Relaxed structures: NbC

In NbC, one Nb atom in 16 was replaced by Ce, Gd or Er. All runs used one cell of 32 atoms, in which the atoms and the lattice relaxed.

Ce substituting for Nb in NbC (Fm-3m), 1 in 16, relaxed in r2SCAN (VASP):
{"group": "Im-3m", "cell": {"a": 9.049}, "sites": [["C", "8c", 0.25, 0.25, 0.25], ["C", "12d", 0, 0.25, 0.5], ["C", "12e", 0, 0, 0.2598], ["Ce", "2a", 0, 0, 0], ["Nb", "6b", 0, 0, 0.5], ["Nb", "24h", 0, 0.2546, 0.2546]]}

Ce substituting for Nb in NbC (Fm-3m), 1 in 16, relaxed in PBEsol (VASP):
{"group": "Im-3m", "cell": {"a": 8.979}, "sites": [["C", "8c", 0.25, 0.25, 0.25], ["C", "12d", 0, 0.25, 0.5], ["C", "12e", 0, 0, 0.2594], ["Ce", "2a", 0, 0, 0], ["Nb", "6b", 0, 0, 0.5], ["Nb", "24h", 0, 0.2542, 0.2542]]}
